Crystal record: CoInAgCu2 (Cmcm)

CoInAgCu2 was derived from CoAg2Cu2 (I4/mmm; itself made from Cu by substitution) by replacing 50% of the Ag by In in an ordered pattern.

Structure relaxed by PBEsol in our DFT code. Also run on that structure: the hybrid HSE06 (our DFT code). Relaxed separately: the machine-learned potential MACE-MPA-0.

Computing times, on virtual CPUs of a shared AMD EPYC server
Method | k-points | One run
PBEsol (our DFT code) | 9×9×9 | 1.9 min on 2 CPUs
TM (VASP) | 9×9×9 | not given
r2SCAN (VASP) | 9×9×9 | not given
HSE06 (our DFT code) | 9×9×9 | 2.9 min on 16 CPUs
MACE-MPA-0 | n/a | under 1 s on 1 CPU
PBEsol+DMFT (w2dynamics) | 8×8×8 | not given
One run is the wall time to compute the 10-atom cell from scratch, at fixed geometry with those k-points, plus any analysis of its bands, orbitals and charges, which differs between methods. DMFT's k-points and times are for primitive cells, which can have fewer atoms, and one run covers its bands and all the iterations of its loop.

A machine-learned potential finds that this structure, once disturbed, distorts and gains at least 23 meV per atom. HSE06 tends to make a metal's bands too wide and its moments too large, so a GGA is often nearer to measurement. The density of states is a broadened average over interpolated bands, and can be 20% or more from the value at the Fermi level itself. Bulk CoInAgCu2 was computed with parallel spins. At its relaxed geometry under PBEsol, the lower of two antiparallel starts ends within 15 meV per magnetic atom, so the true order is left open.

Property | PBEsol | HSE06 | MACE-MPA-0
Formation energy (eV/atom) | 0.148 | n/a | 0.144
Spin moment per atom (μB) | 0.33 | 0.36 | n/a
Volume per atom (Å³) | 14.19 | n/a | 14.97
Density of states within 0.4 eV of E_F (states/eV per atom) | 0.70 | 0.28 | n/a

It has no band gap in PBEsol, and the states at the Fermi level are mainly Co d. It has none in HSE06 either. Dynamical mean-field theory (PBEsol+DMFT in w2dynamics; U = 7.3 eV and J = 0.88 eV on Co d) describes the paramagnet at 600 K. Such results depend on U and J. The paramagnet is a metal whose quasiparticles are damped, so its mass enhancement is rough. It has a mass enhancement of 4.6 and unscreened d moments of up to 1.3 μB.

At 0 K, MACE-MPA-0 finds it unstable, with imaginary vibration at the zone centre (down to 66i cm⁻¹). In PBEsol it is unstable against its elements.

data_CoInAgCu2
_symmetry_space_group_name_H-M 'Cmcm'
_symmetry_Int_Tables_number 63
_cell_length_a 4.1
_cell_length_b 16.824
_cell_length_c 4.114
_cell_angle_alpha 90
_cell_angle_beta 90
_cell_angle_gamma 90
loop_
_atom_site_label
_atom_site_fract_x
_atom_site_fract_y
_atom_site_fract_z
Co1 0 0.2499 0.25
Cu1 0 0.1704 0.75
Cu2 0 0.6713 0.25
Ag1 0 0.0637 0.25
In1 0 0.4307 0.25